Relaxed structures: Bi2Pd

The amount of Sn in Bi2Pd was varied, by putting it in place of one Bi atom (3-fold site) in cells of 36, 24 and 12 atoms. In each cell the atoms and the lattice relaxed.

Bi2Pd (C2/m), relaxed in r2SCAN:
{"group": "C2/m", "cell": {"a": 12.867, "b": 4.306, "c": 5.711, "beta": 103.19}, "sites": [["Bi", "4i", 0.0732, 0.5, 0.7955], ["Bi", "4i", 0.1606, 0, 0.3146], ["Pd", "4i", 0.2222, 0, 0.83]]}

Sn substituting for Bi (3-fold site) in Bi2Pd (C2/m), 4.17% Sn, relaxed in r2SCAN:
36
Lattice="5.124 6.4524 5.5094 -5.124 6.4524 -5.5094 -2.5739 0 11.1222" pbc="T T T"
Bi -1.616 4.31 -1.719
Bi -1.616 8.595 -1.719
Pd -3.332 6.452 -0.929
Pd -3.071 4.301 0.975
Pd -3.071 8.604 0.975
Bi -1.217 2.137 1.149
Bi -1.174 6.452 1.112
Bi -1.217 10.767 1.149
Bi -4.757 6.452 1.786
Bi -2.928 4.306 3.835
Bi 3.465 6.452 3.763
Bi -2.928 8.599 3.835
Bi -0.079 2.147 4.405
Bi -0.095 6.452 4.407
Bi -0.079 10.758 4.405
Pd 1.786 4.299 4.574
Pd -4.613 6.452 4.644
Pd 1.786 8.606 4.574
Pd -4.348 4.308 6.546
Pd 2.026 6.452 6.484
Pd -4.348 8.597 6.546
Bi -2.502 2.14 6.707
Bi -2.502 10.765 6.707
Bi -2.47 6.452 6.771
Bi 0.341 4.296 7.301
Bi -6.05 6.452 7.341
Bi 0.341 8.609 7.301
Bi 2.178 6.452 9.333
Bi -1.365 2.146 9.966
Sn -1.296 6.452 10.001
Bi -1.365 10.759 9.966
Pd 0.472 4.309 10.148
Pd 0.472 8.596 10.148
Pd 0.736 6.452 12.032
Bi -0.947 4.294 12.84
Bi -0.947 8.611 12.84

Sn substituting for Bi (3-fold site) in Bi2Pd (C2/m), 4.17% Sn, relaxed in PBE:
36
Lattice="5.17 6.5105 5.5565 -5.17 6.5105 -5.5565 -2.5537 0 11.1768" pbc="T T T"
Pd -3.345 6.511 -0.933
Pd -3.098 4.339 0.961
Pd -3.098 8.682 0.961
Bi -1.189 6.511 1.129
Bi -1.226 2.159 1.158
Bi -1.226 10.862 1.158
Bi -4.805 6.511 1.782
Bi -2.909 4.345 3.847
Bi 3.523 6.511 3.797
Bi -2.909 8.676 3.847
Bi -0.061 2.168 4.424
Bi -0.073 6.511 4.423
Bi -0.061 10.853 4.424
Pd 1.824 4.336 4.615
Pd 1.824 8.685 4.615
Pd -4.613 6.511 4.667
Pd 2.049 6.511 6.515
Pd -4.367 4.345 6.56
Pd -4.367 8.676 6.56
Bi -2.502 2.16 6.744
Bi -2.502 10.861 6.744
Bi -2.474 6.511 6.797
Bi 0.343 4.337 7.342
Bi 0.343 8.684 7.342
Bi -6.087 6.511 7.366
Bi -4.16 4.353 9.443
Bi 2.246 6.511 9.391
Bi -4.16 8.668 9.443
Bi -1.334 2.165 10.013
Sn -1.267 6.511 10.04
Bi -1.334 10.856 10.013
Pd 0.522 4.347 10.216
Pd 0.522 8.674 10.216
Pd 0.769 6.511 12.095
Bi -0.936 4.335 12.912
Bi -0.936 8.686 12.912

Sn substituting for Bi (3-fold site) in Bi2Pd (C2/m), 6.25% Sn, relaxed in r2SCAN:
24
Lattice="-5.094 2.1348 -5.5015 0.011 8.5797 0.0058 7.7044 2.1509 -5.6458" pbc="T T T"
Bi 1.436 6.423 -10.027
Bi 1.414 10.709 -9.992
Bi 6.089 6.419 -7.367
Bi 6.095 10.744 -7.367
Bi -0.341 4.282 -7.306
Bi -0.33 8.586 -7.296
Bi 2.505 6.446 -6.751
Bi 2.5 10.718 -6.715
Pd 4.362 4.292 -6.575
Pd 4.392 8.581 -6.569
Pd -2.044 6.422 -6.479
Pd -2.039 10.734 -6.474
Pd 4.631 2.146 -4.668
Pd 4.633 6.429 -4.657
Pd -1.763 4.28 -4.587
Pd -1.747 8.577 -4.578
Bi 0.115 2.143 -4.362
Bi 0.116 6.422 -4.421
Bi -3.473 2.142 -3.791
Bi 2.942 4.287 -3.83
Bi -3.458 6.423 -3.776
Bi 2.941 8.577 -3.826
Bi 1.201 6.445 -1.16
Sn 1.281 2.155 -1.123

Sn substituting for Bi (3-fold site) in Bi2Pd (C2/m), 6.25% Sn, relaxed in PBE:
24
Lattice="-5.151 2.1571 -5.5597 0.0063 8.6587 0.0062 7.7198 2.1662 -5.6428" pbc="T T T"
Bi 1.373 6.487 -10.066
Bi 1.356 10.807 -10.038
Bi -0.348 4.324 -7.354
Bi -0.346 8.664 -7.347
Bi 2.495 6.504 -6.78
Bi 2.491 10.811 -6.754
Pd 4.37 4.328 -6.581
Pd 4.401 8.659 -6.577
Pd -2.07 6.483 -6.52
Pd -2.066 10.83 -6.513
Pd 4.621 2.162 -4.684
Pd 4.611 6.488 -4.673
Pd -1.816 4.322 -4.632
Pd -1.807 8.655 -4.622
Bi 0.075 2.163 -4.398
Bi 0.077 6.485 -4.44
Bi -3.542 2.164 -3.824
Bi 2.909 4.319 -3.84
Bi -3.528 6.48 -3.809
Bi 2.905 8.658 -3.832
Bi -1.607 4.309 -1.742
Bi -1.599 8.679 -1.74
Bi 1.211 6.501 -1.163
Sn 1.294 2.171 -1.138

Sn substituting for Bi (3-fold site) in Bi2Pd (C2/m), 12.5% Sn, relaxed in r2SCAN:
12
Lattice="6.3776 -2.1339 -0.0705 -1.2852 4.3022 5.5323 -1.3106 -4.3065 5.5299" pbc="T T T"
Bi 1.609 0.017 1.7
Bi 3.451 -2.153 3.759
Bi -0.127 -2.143 4.373
Sn -0.016 2.17 4.406
Pd 1.726 -4.308 4.545
Pd 1.724 0.017 4.54
Pd 2.024 -2.146 6.445
Pd 2.027 2.161 6.434
Bi 3.922 0.005 6.539
Bi 3.876 -4.305 6.684
Bi 0.319 0.014 7.239
Bi 2.158 -2.157 9.285

Sn substituting for Bi (3-fold site) in Bi2Pd (C2/m), 12.5% Sn, relaxed in PBE:
12
Lattice="6.4154 -2.1517 -0.055 -1.2802 4.3345 5.5684 -1.3042 -4.3415 5.5683" pbc="T T T"
Bi 1.595 0.015 1.722
Bi 3.51 -2.164 3.795
Bi -0.104 -2.167 4.397
Sn 0 2.188 4.424
Pd 1.776 -4.344 4.592
Pd 1.758 0.015 4.588
Pd 2.035 -2.164 6.488
Pd 2.034 2.176 6.481
Bi 3.944 0.007 6.615
Bi 3.901 -4.339 6.736
Bi 0.314 0.01 7.297
Bi 2.224 -2.185 9.356
